Relaxed structures: NbC

In NbC, one C atom in 27 was replaced by N, P or S. All runs used one cell of 54 atoms, in which the atoms and the lattice relaxed.

NbC (Fm-3m), relaxed in r2SCAN+D3(BJ)-ATM:
{"group": "Fm-3m", "cell": {"a": 4.472}, "sites": [["C", "4b", 0, 0, 0.5], ["Nb", "4a", 0, 0, 0]]}

N substituting for C in NbC (Fm-3m), 1 in 27, relaxed in r2SCAN:
{"group": "Fm-3m", "cell": {"a": 13.441}, "sites": [["C", "24e", 0, 0, 0.1665], ["C", "32f", 0.1664, 0.1664, 0.1664], ["C", "48i", 0, 0.1659, 0.3341], ["N", "4b", 0, 0, 0.5], ["Nb", "4a", 0, 0, 0], ["Nb", "24e", 0, 0, 0.3292], ["Nb", "32f", 0.1668, 0.1668, 0.3332], ["Nb", "48h", 0, 0.168, 0.168]]}

N substituting for C in NbC (Fm-3m), 1 in 27, relaxed in PBEsol:
{"group": "Fm-3m", "cell": {"a": 13.345}, "sites": [["C", "24e", 0, 0, 0.1666], ["C", "32f", 0.1666, 0.1666, 0.1666], ["C", "48i", 0, 0.1661, 0.3339], ["N", "4b", 0, 0, 0.5], ["Nb", "4a", 0, 0, 0], ["Nb", "24e", 0, 0, 0.3302], ["Nb", "32f", 0.1666, 0.1666, 0.3334], ["Nb", "48h", 0, 0.1675, 0.1675]]}

N substituting for C in NbC (Fm-3m), 1 in 27, relaxed in r2SCAN+D3(BJ)-ATM:
{"group": "Fm-3m", "cell": {"a": 13.411}, "sites": [["C", "24e", 0, 0, 0.1665], ["C", "32f", 0.1665, 0.1665, 0.1665], ["C", "48i", 0, 0.1659, 0.3341], ["N", "4b", 0, 0, 0.5], ["Nb", "4a", 0, 0, 0], ["Nb", "24e", 0, 0, 0.3293], ["Nb", "32f", 0.1666, 0.1666, 0.3334], ["Nb", "48h", 0, 0.1679, 0.1679]]}

N substituting for C in NbC (Fm-3m), 1 in 27, relaxed in HSE06:
{"group": "Fm-3m", "cell": {"a": 13.353}, "sites": [["C", "24e", 0, 0, 0.1665], ["C", "32f", 0.1664, 0.1664, 0.1664], ["C", "48i", 0, 0.1659, 0.3341], ["N", "4b", 0, 0, 0.5], ["Nb", "4a", 0, 0, 0], ["Nb", "24e", 0, 0, 0.3293], ["Nb", "32f", 0.1668, 0.1668, 0.3332], ["Nb", "48h", 0, 0.1682, 0.1682]]}

P substituting for C in NbC (Fm-3m), 1 in 27, relaxed in r2SCAN:
{"group": "Fm-3m", "cell": {"a": 13.521}, "sites": [["C", "24e", 0, 0, 0.1635], ["C", "32f", 0.1666, 0.1666, 0.1666], ["C", "48i", 0, 0.1667, 0.3333], ["Nb", "4a", 0, 0, 0], ["Nb", "24e", 0, 0, 0.3207], ["Nb", "32f", 0.1671, 0.1671, 0.3329], ["Nb", "48h", 0, 0.1677, 0.1677], ["P", "4b", 0, 0, 0.5]]}

P substituting for C in NbC (Fm-3m), 1 in 27, relaxed in PBEsol:
{"group": "Fm-3m", "cell": {"a": 13.424}, "sites": [["C", "24e", 0, 0, 0.1632], ["C", "32f", 0.1667, 0.1667, 0.1667], ["C", "48i", 0, 0.1667, 0.3333], ["Nb", "4a", 0, 0, 0], ["Nb", "24e", 0, 0, 0.321], ["Nb", "32f", 0.1669, 0.1669, 0.3331], ["Nb", "48h", 0, 0.1673, 0.1673], ["P", "4b", 0, 0, 0.5]]}

P substituting for C in NbC (Fm-3m), 1 in 27, relaxed in r2SCAN+D3(BJ)-ATM:
{"group": "Fm-3m", "cell": {"a": 13.491}, "sites": [["C", "24e", 0, 0, 0.1634], ["C", "32f", 0.1666, 0.1666, 0.1666], ["C", "48i", 0, 0.1667, 0.3333], ["Nb", "4a", 0, 0, 0], ["Nb", "24e", 0, 0, 0.3209], ["Nb", "32f", 0.167, 0.167, 0.333], ["Nb", "48h", 0, 0.1676, 0.1676], ["P", "4b", 0, 0, 0.5]]}

P substituting for C in NbC (Fm-3m), 1 in 27, relaxed in HSE06:
{"group": "Fm-3m", "cell": {"a": 13.434}, "sites": [["C", "24e", 0, 0, 0.1635], ["C", "32f", 0.1664, 0.1664, 0.1664], ["C", "48i", 0, 0.1666, 0.3334], ["Nb", "4a", 0, 0, 0], ["Nb", "24e", 0, 0, 0.3208], ["Nb", "32f", 0.1674, 0.1674, 0.3326], ["Nb", "48h", 0, 0.1679, 0.1679], ["P", "4b", 0, 0, 0.5]]}

S substituting for C in NbC (Fm-3m), 1 in 27, relaxed in r2SCAN:
{"group": "Fm-3m", "cell": {"a": 13.523}, "sites": [["C", "24e", 0, 0, 0.1635], ["C", "32f", 0.167, 0.167, 0.167], ["C", "48i", 0, 0.1666, 0.3334], ["Nb", "4a", 0, 0, 0], ["Nb", "24e", 0, 0, 0.318], ["Nb", "32f", 0.1661, 0.1661, 0.3339], ["Nb", "48h", 0, 0.168, 0.168], ["S", "4b", 0, 0, 0.5]]}

S substituting for C in NbC (Fm-3m), 1 in 27, relaxed in PBEsol:
{"group": "Fm-3m", "cell": {"a": 13.423}, "sites": [["C", "24e", 0, 0, 0.1633], ["C", "32f", 0.167, 0.167, 0.167], ["C", "48i", 0, 0.1665, 0.3335], ["Nb", "4a", 0, 0, 0], ["Nb", "24e", 0, 0, 0.3189], ["Nb", "32f", 0.1661, 0.1661, 0.3339], ["Nb", "48h", 0, 0.1676, 0.1676], ["S", "4b", 0, 0, 0.5]]}

S substituting for C in NbC (Fm-3m), 1 in 27, relaxed in r2SCAN+D3(BJ)-ATM:
{"group": "Fm-3m", "cell": {"a": 13.492}, "sites": [["C", "24e", 0, 0, 0.1634], ["C", "32f", 0.1669, 0.1669, 0.1669], ["C", "48i", 0, 0.1665, 0.3335], ["Nb", "4a", 0, 0, 0], ["Nb", "24e", 0, 0, 0.3182], ["Nb", "32f", 0.1662, 0.1662, 0.3338], ["Nb", "48h", 0, 0.1679, 0.1679], ["S", "4b", 0, 0, 0.5]]}

S substituting for C in NbC (Fm-3m), 1 in 27, relaxed in HSE06:
{"group": "Fm-3m", "cell": {"a": 13.434}, "sites": [["C", "24e", 0, 0, 0.1635], ["C", "32f", 0.167, 0.167, 0.167], ["C", "48i", 0, 0.1666, 0.3334], ["Nb", "4a", 0, 0, 0], ["Nb", "24e", 0, 0, 0.3181], ["Nb", "32f", 0.1661, 0.1661, 0.3339], ["Nb", "48h", 0, 0.168, 0.168], ["S", "4b", 0, 0, 0.5]]}
